Monoclinic Ca8CoNi3 from first principles

This crystal was derived from Ca2Ni (Pnma) by replacing 25% of the Ni by Cu in an ordered pattern, then replacing Cu by Co.

We optimised the atoms and lattice with plane-wave r2SCAN in VASP, keeping the symmetry. For comparison we relaxed it with PBEsol (VASP) and the machine-learned potential PET-OMat-S.

Computing times, on virtual CPUs of a shared Intel Xeon server
Method | k-points | One run
r2SCAN (VASP) | 5×7×2 | 17 min on 16 CPUs
PBEsol (VASP) | 5×7×2 | 15 min on 16 CPUs
PET-OMat-S | n/a | under 1 s on 1 CPU
One run is the wall time to compute the 12-atom cell from scratch, at fixed geometry with those k-points, plus any analysis of its bands, orbitals and charges, which differs between methods.

r2SCAN tends to overstate a metal's moments. The density of states is a broadened average over interpolated bands, and can be 20% or more from the value at the Fermi level itself. The spins were started parallel, and another order may lie lower.

The crystal is monoclinic (Pm). Its primitive cell in POSCAR format:
Ca8CoNi3
1.0
6.0752 0 0.0087
0 3.9783 0
0.0215 0 14.6885
Ca Co Ni
8 1 3
Direct
0.6291 0.25 0.6594
0.3699 0.75 0.3409
0.87 0.75 0.1643
0.1274 0.25 0.8349
0.8599 0.25 0.4138
0.1401 0.75 0.5861
0.6329 0.75 0.9122
0.3631 0.25 0.0896
0.9235 0.25 0.0116
0.0838 0.75 0.9873
0.5943 0.75 0.5126
0.4059 0.25 0.4872

Formation energy (eV/atom): r2SCAN gives −0.033, PBEsol gives −0.052, PET-OMat-S gives −0.071
Spin moment per atom (μB): r2SCAN gives 0.14, PBEsol gives 0.01
Volume per atom (Å³): r2SCAN gives 29.58, PBEsol gives 27.83, PET-OMat-S gives 28.80
Bulk modulus (GPa): PET-OMat-S gives 24
Density of states within 0.4 eV of E_F (states/eV per atom): r2SCAN gives 0.77, PBEsol gives 0.93

It has no band gap in r2SCAN, and the states at the Fermi level are mainly Ni d and Ca d.

At 0 K, PET-OMat-S finds no imaginary vibration in a supercell of 48 atoms.